Rh2CoZn5 (P-1)

The starting structure is that of Rh3Ga5 (P-1), with the Rh on one of its sites replaced by Co, and Ga replaced by Zn.

Method
VASP relaxed the atoms and the lattice in PBE, with PBE PAW potentials (Co, Zn, Rh_pv), a 520 eV cutoff, Gaussian smearing of 0.1 eV and 6×4×4 k-points along the computed cell's own vectors. The spins are collinear and spin–orbit coupling is left out, so no moment has an orbital part. An atom's moment is the part within a sphere round it, so the atoms' moments needn't add up to the cell's. In a test, such moments on V to Ni lay typically 0.2 to 0.4 μB from measured ordered moments. In a test, a search of spin orders like the one below ended with antiparallel spins for three in four known antiferromagnets, and with parallel ones for seven in eight ferromagnets.

Computing times, on virtual CPUs of a shared Intel Xeon server
Method | k-points | Work | Runs | Total CPU time
PBE (VASP) | 6×4×4 | 1 cell of 16 atoms, relaxed | 6 | 5.7 h
A total includes any relaxation, mostly from another method's geometry, and further runs for band edges, spin states, other properties or references, whose cells and meshes can differ.

The PBE formation energy is against the pure elements, each relaxed by the same method, and has no fitted corrections. In a test on known compounds, such values lay typically 0.05 eV per atom from measured enthalpies, and over 0.18 in one case of ten. It doesn't show whether the crystal is stable against other compounds.

Structure
The crystal is triclinic (P-1). Its 16-atom cell in fractional coordinates:
a, b, c = 4.943, 6.506, 7.732 Å; α, β, γ = 102.29°, 104.19°, 97.15°
Co 0.7616 0.5024 0.2123
Co 0.2384 0.4976 0.7877
Zn 0.7832 0.5253 0.5579
Zn 0.2168 0.4747 0.4421
Zn 0.9321 0.1684 0.085
Zn 0.0679 0.8316 0.915
Zn 0.5421 0.1524 0.2851
Zn 0.4579 0.8476 0.7149
Zn 0.7608 0.4648 0.8783
Zn 0.2392 0.5352 0.1217
Zn 0.0635 0.8836 0.3402
Zn 0.9365 0.1164 0.6598
Rh 0.6104 0.8104 0.0502
Rh 0.3896 0.1896 0.9498
Rh 0.5749 0.8082 0.4049
Rh 0.4251 0.1918 0.5951

Spin moments in μB, in the same order of atoms:
PBE: 0.97 −0.98 0.00 0.00 0.00 0.00 0.00 0.00 0.00 0.00 0.00 0.00 −0.04 0.04 0.04 −0.04

Results
Property | Method and value
Net spin moment of the 16-atom cell | PBE gives 0.00 μB
Formation energy | PBE gives −0.154 eV/atom
Volume | PBE gives 14.46 Å³ per atom

In PBE the state given has antiparallel spins that cancel, and no gap or one of under 0.1 eV. Its spins started with sizes of 2.5 μB on Co. The crystal was first relaxed from a start with parallel spins, and one other pattern of signs was then tried at that geometry. That lay 7 meV per atom of Co below the first state, so it was relaxed in its turn and is the one given. The first had parallel spins, with a net moment of 1.81 μB for this cell. So small a difference leaves the true order open. The relaxation kept the symmetry of the atoms and their starting spins. Any distortions of under 0.02 Å were then averaged out.